Relaxed structures: TiTeSe2S2

Biaxial strain was applied to TiTeSe2S2 in the (100) plane. Positive strain is tensile. Indices refer to the conventional cell of the ordered crystal (P-1). The atoms and the rest of the lattice relaxed, so that the only stress is the imposed one.

TiTeSe2S2 (P-1), relaxed in optPBE-vdW (VASP):
{"group": "P-1", "cell": {"a": 7.113, "b": 7.214, "c": 7.404, "alpha": 104.12, "beta": 105.85, "gamma": 116.14}, "sites": [["S", "2i", 0.0353, 0.2563, 0.819], ["S", "2i", 0.4287, 0.193, 0.1594], ["Se", "2i", 0.0177, 0.2745, 0.3206], ["Se", "2i", 0.4471, 0.1757, 0.658], ["Te", "1e", 0.5, 0.5, 0], ["Te", "1h", 0.5, 0.5, 0.5], ["Ti", "1a", 0, 0, 0], ["Ti", "1b", 0, 0, 0.5]]}

TiTeSe2S2 (P-1), relaxed in HSE06+D3(BJ) (our DFT code):
{"group": "P-1", "cell": {"a": 6.734, "b": 6.84, "c": 7.2, "alpha": 104.58, "beta": 106.22, "gamma": 114.29}, "sites": [["S", "2i", 0.031, 0.2641, 0.8204], ["S", "2i", 0.4364, 0.1894, 0.1598], ["Se", "2i", 0.0129, 0.2811, 0.3209], ["Se", "2i", 0.455, 0.1724, 0.6593], ["Te", "1e", 0.5, 0.5, 0], ["Te", "1h", 0.5, 0.5, 0.5], ["Ti", "1a", 0, 0, 0], ["Ti", "1b", 0, 0, 0.5]]}

TiTeSe2S2 (P-1), relaxed in LDA (CP2K):
{"group": "P-1", "cell": {"a": 6.705, "b": 6.814, "c": 7.21, "alpha": 104.63, "beta": 106.33, "gamma": 113.46}, "sites": [["S", "2i", 0.0271, 0.2615, 0.8185], ["S", "2i", 0.4339, 0.1813, 0.1576], ["Se", "2i", 0.0095, 0.2804, 0.3199], ["Se", "2i", 0.4541, 0.1652, 0.6572], ["Te", "1e", 0.5, 0.5, 0], ["Te", "1h", 0.5, 0.5, 0.5], ["Ti", "1a", 0, 0, 0], ["Ti", "1b", 0, 0, 0.5]]}

TiTeSe2S2 (P-1), +1.2% biaxial strain in the (100) plane, relaxed in r2SCAN+D3(BJ) (our DFT code):
{"group": "P-1", "cell": {"a": 6.979, "b": 7.149, "c": 7.394, "alpha": 104.25, "beta": 106.15, "gamma": 116.06}, "sites": [["S", "2i", 0.0334, 0.2541, 0.818], ["S", "2i", 0.434, 0.1993, 0.1623], ["Se", "2i", 0.016, 0.2715, 0.3195], ["Se", "2i", 0.4521, 0.1829, 0.6609], ["Te", "1e", 0.5, 0.5, 0], ["Te", "1h", 0.5, 0.5, 0.5], ["Ti", "1a", 0, 0, 0], ["Ti", "1b", 0, 0, 0.5]]}

TiTeSe2S2 (P-1), +1.2% biaxial strain in the (100) plane, relaxed in rVV10 (our DFT code):
{"group": "P-1", "cell": {"a": 6.978, "b": 7.152, "c": 7.52, "alpha": 104.47, "beta": 106.44, "gamma": 114.76}, "sites": [["S", "2i", 0.029, 0.2537, 0.8165], ["S", "2i", 0.4341, 0.1938, 0.1612], ["Se", "2i", 0.01, 0.273, 0.3183], ["Se", "2i", 0.454, 0.176, 0.6597], ["Te", "1e", 0.5, 0.5, 0], ["Te", "1h", 0.5, 0.5, 0.5], ["Ti", "1a", 0, 0, 0], ["Ti", "1b", 0, 0, 0.5]]}

TiTeSe2S2 (P-1), +1.2% biaxial strain in the (100) plane, relaxed in optPBE-vdW (VASP):
{"group": "P-1", "cell": {"a": 7.126, "b": 7.301, "c": 7.493, "alpha": 104.13, "beta": 106.02, "gamma": 116.54}, "sites": [["S", "2i", 0.0329, 0.2509, 0.817], ["S", "2i", 0.4309, 0.1985, 0.1615], ["Se", "2i", 0.015, 0.269, 0.3187], ["Se", "2i", 0.4496, 0.1815, 0.6599], ["Te", "1e", 0.5, 0.5, 0], ["Te", "1h", 0.5, 0.5, 0.5], ["Ti", "1a", 0, 0, 0], ["Ti", "1b", 0, 0, 0.5]]}

TiTeSe2S2 (P-1), +1.2% biaxial strain in the (100) plane, relaxed in HSE06+D3(BJ) (our DFT code):
{"group": "P-1", "cell": {"a": 6.755, "b": 6.923, "c": 7.285, "alpha": 104.58, "beta": 106.37, "gamma": 114.73}, "sites": [["S", "2i", 0.0292, 0.2588, 0.8185], ["S", "2i", 0.438, 0.1948, 0.1617], ["Se", "2i", 0.0108, 0.276, 0.3193], ["Se", "2i", 0.4569, 0.178, 0.6609], ["Te", "1e", 0.5, 0.5, 0], ["Te", "1h", 0.5, 0.5, 0.5], ["Ti", "1a", 0, 0, 0], ["Ti", "1b", 0, 0, 0.5]]}

TiTeSe2S2 (P-1), +1.2% biaxial strain in the (100) plane, relaxed in LDA (CP2K):
{"group": "P-1", "cell": {"a": 6.731, "b": 6.896, "c": 7.297, "alpha": 104.63, "beta": 106.48, "gamma": 113.97}, "sites": [["S", "2i", 0.0256, 0.2563, 0.8167], ["S", "2i", 0.4353, 0.1867, 0.1595], ["Se", "2i", 0.0077, 0.2754, 0.3185], ["Se", "2i", 0.4555, 0.1707, 0.6587], ["Te", "1e", 0.5, 0.5, 0], ["Te", "1h", 0.5, 0.5, 0.5], ["Ti", "1a", 0, 0, 0], ["Ti", "1b", 0, 0, 0.5]]}

TiTeSe2S2 (P-1), +2.4% biaxial strain in the (100) plane, relaxed in r2SCAN+D3(BJ) (our DFT code):
{"group": "P-1", "cell": {"a": 6.999, "b": 7.234, "c": 7.482, "alpha": 104.25, "beta": 106.3, "gamma": 116.49}, "sites": [["S", "2i", 0.0313, 0.2489, 0.8162], ["S", "2i", 0.4359, 0.2047, 0.1643], ["Se", "2i", 0.0136, 0.2662, 0.3177], ["Se", "2i", 0.4542, 0.1885, 0.6627], ["Te", "1e", 0.5, 0.5, 0], ["Te", "1h", 0.5, 0.5, 0.5], ["Ti", "1a", 0, 0, 0], ["Ti", "1b", 0, 0, 0.5]]}

TiTeSe2S2 (P-1), +2.4% biaxial strain in the (100) plane, relaxed in rVV10 (our DFT code):
{"group": "P-1", "cell": {"a": 6.991, "b": 7.237, "c": 7.609, "alpha": 104.47, "beta": 106.62, "gamma": 115.17}, "sites": [["S", "2i", 0.0267, 0.2483, 0.8145], ["S", "2i", 0.4361, 0.1993, 0.1632], ["Se", "2i", 0.0074, 0.2677, 0.3165], ["Se", "2i", 0.4564, 0.1817, 0.6616], ["Te", "1e", 0.5, 0.5, 0], ["Te", "1h", 0.5, 0.5, 0.5], ["Ti", "1a", 0, 0, 0], ["Ti", "1b", 0, 0, 0.5]]}

TiTeSe2S2 (P-1), +2.4% biaxial strain in the (100) plane, relaxed in optPBE-vdW (VASP):
{"group": "P-1", "cell": {"a": 7.143, "b": 7.388, "c": 7.582, "alpha": 104.13, "beta": 106.19, "gamma": 116.96}, "sites": [["S", "2i", 0.0306, 0.2456, 0.815], ["S", "2i", 0.433, 0.204, 0.1634], ["Se", "2i", 0.0124, 0.2636, 0.3168], ["Se", "2i", 0.452, 0.1873, 0.6618], ["Te", "1e", 0.5, 0.5, 0], ["Te", "1h", 0.5, 0.5, 0.5], ["Ti", "1a", 0, 0, 0], ["Ti", "1b", 0, 0, 0.5]]}

TiTeSe2S2 (P-1), +2.4% biaxial strain in the (100) plane, relaxed in HSE06+D3(BJ) (our DFT code):
{"group": "P-1", "cell": {"a": 6.778, "b": 7.005, "c": 7.372, "alpha": 104.58, "beta": 106.51, "gamma": 115.18}, "sites": [["S", "2i", 0.0274, 0.2537, 0.8167], ["S", "2i", 0.4396, 0.2001, 0.1635], ["Se", "2i", 0.0088, 0.2709, 0.3177], ["Se", "2i", 0.4587, 0.1835, 0.6625], ["Te", "1e", 0.5, 0.5, 0], ["Te", "1h", 0.5, 0.5, 0.5], ["Ti", "1a", 0, 0, 0], ["Ti", "1b", 0, 0, 0.5]]}

TiTeSe2S2 (P-1), +2.4% biaxial strain in the (100) plane, relaxed in LDA (CP2K):
{"group": "P-1", "cell": {"a": 6.756, "b": 6.978, "c": 7.384, "alpha": 104.63, "beta": 106.62, "gamma": 114.47}, "sites": [["S", "2i", 0.0239, 0.2511, 0.815], ["S", "2i", 0.4366, 0.1922, 0.1613], ["Se", "2i", 0.0059, 0.2703, 0.3169], ["Se", "2i", 0.4569, 0.1763, 0.6602], ["Te", "1e", 0.5, 0.5, 0], ["Te", "1h", 0.5, 0.5, 0.5], ["Ti", "1a", 0, 0, 0], ["Ti", "1b", 0, 0, 0.5]]}

TiTeSe2S2 (P-1), +3.6% biaxial strain in the (100) plane, relaxed in r2SCAN+D3(BJ) (our DFT code):
{"group": "P-1", "cell": {"a": 7.018, "b": 7.319, "c": 7.499, "alpha": 107.69, "beta": 102.0, "gamma": 116.92}, "sites": [["S", "2i", 0.2149, 0.4295, 0.1857], ["S", "2i", 0.2716, 0.0439, 0.8339], ["Se", "2i", 0.2081, 0.4703, 0.6645], ["Se", "2i", 0.3047, 0.0551, 0.3159], ["Te", "1b", 0, 0, 0.5], ["Te", "1e", 0.5, 0.5, 0], ["Ti", "1a", 0, 0, 0], ["Ti", "1h", 0.5, 0.5, 0.5]]}

TiTeSe2S2 (P-1), +3.6% biaxial strain in the (100) plane, relaxed in rVV10 (our DFT code):
{"group": "P-1", "cell": {"a": 7.004, "b": 7.321, "c": 7.635, "alpha": 108.1, "beta": 102.22, "gamma": 115.6}, "sites": [["S", "2i", 0.2119, 0.4304, 0.1875], ["S", "2i", 0.273, 0.0396, 0.8348], ["Se", "2i", 0.2047, 0.4759, 0.6634], ["Se", "2i", 0.3099, 0.0524, 0.3146], ["Te", "1b", 0, 0, 0.5], ["Te", "1e", 0.5, 0.5, 0], ["Ti", "1a", 0, 0, 0], ["Ti", "1h", 0.5, 0.5, 0.5]]}

TiTeSe2S2 (P-1), +3.6% biaxial strain in the (100) plane, relaxed in optPBE-vdW (VASP):
{"group": "P-1", "cell": {"a": 7.157, "b": 7.475, "c": 7.605, "alpha": 107.69, "beta": 101.85, "gamma": 117.37}, "sites": [["S", "2i", 0.2152, 0.4273, 0.187], ["S", "2i", 0.2698, 0.0441, 0.8346], ["Se", "2i", 0.2093, 0.4706, 0.6638], ["Se", "2i", 0.3052, 0.0567, 0.3149], ["Te", "1b", 0, 0, 0.5], ["Te", "1e", 0.5, 0.5, 0], ["Ti", "1a", 0, 0, 0], ["Ti", "1h", 0.5, 0.5, 0.5]]}

TiTeSe2S2 (P-1), +3.6% biaxial strain in the (100) plane, relaxed in HSE06+D3(BJ) (our DFT code):
{"group": "P-1", "cell": {"a": 6.802, "b": 7.088, "c": 7.396, "alpha": 107.85, "beta": 102.47, "gamma": 115.64}, "sites": [["S", "2i", 0.2107, 0.4337, 0.1851], ["S", "2i", 0.2758, 0.04, 0.8346], ["Se", "2i", 0.2036, 0.4752, 0.6642], ["Se", "2i", 0.3093, 0.0502, 0.316], ["Te", "1b", 0, 0, 0.5], ["Te", "1e", 0.5, 0.5, 0], ["Ti", "1a", 0, 0, 0], ["Ti", "1h", 0.5, 0.5, 0.5]]}

TiTeSe2S2 (P-1), +3.6% biaxial strain in the (100) plane, relaxed in LDA (CP2K):
{"group": "P-1", "cell": {"a": 6.78, "b": 7.059, "c": 7.439, "alpha": 108.1, "beta": 102.78, "gamma": 114.96}, "sites": [["S", "2i", 0.209, 0.4327, 0.1868], ["S", "2i", 0.2749, 0.0345, 0.8368], ["Se", "2i", 0.2033, 0.4798, 0.6619], ["Se", "2i", 0.3114, 0.0501, 0.3153], ["Te", "1b", 0, 0, 0.5], ["Te", "1e", 0.5, 0.5, 0], ["Ti", "1a", 0, 0, 0], ["Ti", "1h", 0.5, 0.5, 0.5]]}

TiTeSe2S2 (P-1), +3.6% biaxial strain in the (100) plane, other dimensions held, relaxed in r2SCAN+D3(BJ) (our DFT code):
{"group": "P-1", "cell": {"a": 7.046, "b": 7.319, "c": 7.569, "alpha": 104.25, "beta": 106.37, "gamma": 116.25}, "sites": [["S", "2i", 0.0323, 0.2455, 0.8155], ["S", "2i", 0.434, 0.2078, 0.1647], ["Se", "2i", 0.0147, 0.263, 0.3175], ["Se", "2i", 0.4525, 0.1916, 0.6628], ["Te", "1e", 0.5, 0.5, 0], ["Te", "1h", 0.5, 0.5, 0.5], ["Ti", "1a", 0, 0, 0], ["Ti", "1b", 0, 0, 0.5]]}

TiTeSe2S2 (P-1), +3.6% biaxial strain in the (100) plane, other dimensions held, relaxed in rVV10 (our DFT code):
{"group": "P-1", "cell": {"a": 7.05, "b": 7.322, "c": 7.699, "alpha": 104.47, "beta": 106.66, "gamma": 114.97}, "sites": [["S", "2i", 0.0282, 0.245, 0.8139], ["S", "2i", 0.4336, 0.2021, 0.1634], ["Se", "2i", 0.0091, 0.2648, 0.3166], ["Se", "2i", 0.4539, 0.1844, 0.6613], ["Te", "1e", 0.5, 0.5, 0], ["Te", "1h", 0.5, 0.5, 0.5], ["Ti", "1a", 0, 0, 0], ["Ti", "1b", 0, 0, 0.5]]}

TiTeSe2S2 (P-1), +3.6% biaxial strain in the (100) plane, other dimensions held, relaxed in optPBE-vdW (VASP):
{"group": "P-1", "cell": {"a": 7.2, "b": 7.474, "c": 7.671, "alpha": 104.13, "beta": 106.23, "gamma": 116.75}, "sites": [["S", "2i", 0.0321, 0.2425, 0.8145], ["S", "2i", 0.4306, 0.2068, 0.1636], ["Se", "2i", 0.014, 0.2607, 0.3168], ["Se", "2i", 0.4496, 0.1901, 0.6617], ["Te", "1e", 0.5, 0.5, 0], ["Te", "1h", 0.5, 0.5, 0.5], ["Ti", "1a", 0, 0, 0], ["Ti", "1b", 0, 0, 0.5]]}

TiTeSe2S2 (P-1), +3.6% biaxial strain in the (100) plane, other dimensions held, relaxed in HSE06+D3(BJ) (our DFT code):
{"group": "P-1", "cell": {"a": 6.815, "b": 7.088, "c": 7.458, "alpha": 104.58, "beta": 106.61, "gamma": 114.92}, "sites": [["S", "2i", 0.028, 0.2501, 0.8159], ["S", "2i", 0.4384, 0.2037, 0.1643], ["Se", "2i", 0.0094, 0.2674, 0.3172], ["Se", "2i", 0.4576, 0.187, 0.6628], ["Te", "1e", 0.5, 0.5, 0], ["Te", "1h", 0.5, 0.5, 0.5], ["Ti", "1a", 0, 0, 0], ["Ti", "1b", 0, 0, 0.5]]}

TiTeSe2S2 (P-1), +3.6% biaxial strain in the (100) plane, other dimensions held, relaxed in LDA (CP2K):
{"group": "P-1", "cell": {"a": 6.783, "b": 7.06, "c": 7.47, "alpha": 104.63, "beta": 106.74, "gamma": 114.09}, "sites": [["S", "2i", 0.0243, 0.2471, 0.814], ["S", "2i", 0.4354, 0.196, 0.1622], ["Se", "2i", 0.0062, 0.2666, 0.3164], ["Se", "2i", 0.4559, 0.1801, 0.6605], ["Te", "1e", 0.5, 0.5, 0], ["Te", "1h", 0.5, 0.5, 0.5], ["Ti", "1a", 0, 0, 0], ["Ti", "1b", 0, 0, 0.5]]}
